Orthorhombic W2IrCo from first principles

W2IrCo was modelled from W2IrPt (Pmmm) by replacing Pt by Co.

How was it computed?
The geometry is from r2SCAN (our DFT code, 500 eV cutoff) under symmetry constraints. Values from PBEsol (our DFT code) follow a separate relaxation.

Computing times, on virtual CPUs of a shared AMD EPYC server
Method | k-points | One run
r2SCAN (our DFT code) | 13×9×7 | 28 s on 1 CPU
PBEsol (our DFT code) | 13×9×7 | 21 s on 1 CPU
r2SCAN+rVV10 (our DFT code) | 13×9×7 | 23 s on 1 CPU
TM (VASP) | 13×9×7 | not given
HSE06 (our DFT code) | 11×7×6 | 55 s on 2 CPUs
One run is the wall time to compute the 4-atom cell from scratch, at fixed geometry with those k-points, plus any analysis of its bands, orbitals and charges, which differs between methods.

The properties listed below are for a state with no moment on Co. The plasma energy is the unscreened one, from the bands' slopes on the Fermi surface, which was sampled on a fine grid of its own, and not on the k-mesh. It is not the plasmon's energy, which is shifted by transitions between bands. Among metals that have been measured, Drude fits to optical data mostly come within 10% of such values for simple and noble metals. They are up to about 40% lower for transition metals and their compounds, and lower still for strongly correlated ones. The mean over directions is a root mean square. Spin-orbit coupling can matter with Ir and W: in tests on metals with 5d elements, it lowered the plasma energy by 5% typically and 17% at most. The resistivity is only the part that phonons cause in a perfect, ordered crystal, by the Boltzmann equation with harmonic phonons and no thermal expansion. In tests, half of 74 compounds measured 1.1 to 2 times r2SCAN's value, or 1.2 to 2.1 times PBEsol's, in part from their defects. A quarter measured more, carbides often several times as much, and a few about a third less than was computed. Spin-orbit coupling is left out, and can matter with Ir or W: in tests with Ta, W, Re, Ir and Pt, leaving it out put the resistivity 4 to 36% low. The mean over directions is the inverse of the mean conductivity, and is near a polycrystal's value.

Where are the atoms?
The crystal is orthorhombic (Pmmm). Its primitive cell in extended XYZ format, in Å:
4
Lattice="2.721 0 0 0 3.8137 0 0 0 5.3847" pbc="T T T"
W 0 0 1.393
W 0 0 3.992
Ir 1.36 1.907 0
Co 1.36 1.907 2.692

What does the calculation predict?
Property | Method and value
Formation energy (eV/atom) | r2SCAN gives −0.034, PBEsol gives −0.120
Volume per atom (Å³) | r2SCAN gives 13.97, PBEsol gives 13.82
Resistivity from phonons at 300 K (mean over directions), in μΩ cm | r2SCAN gives 10.1, PBEsol gives 10.0
Drude plasma energy (mean over directions), in eV | r2SCAN gives 6.13, PBEsol gives 6.04

It has no band gap in r2SCAN, and the states at the Fermi level are mainly W d and Co d. It has none in HSE06 either.

What is known of its stability?
At 0 K, r2SCAN finds no imaginary vibration in a supercell of 120 atoms.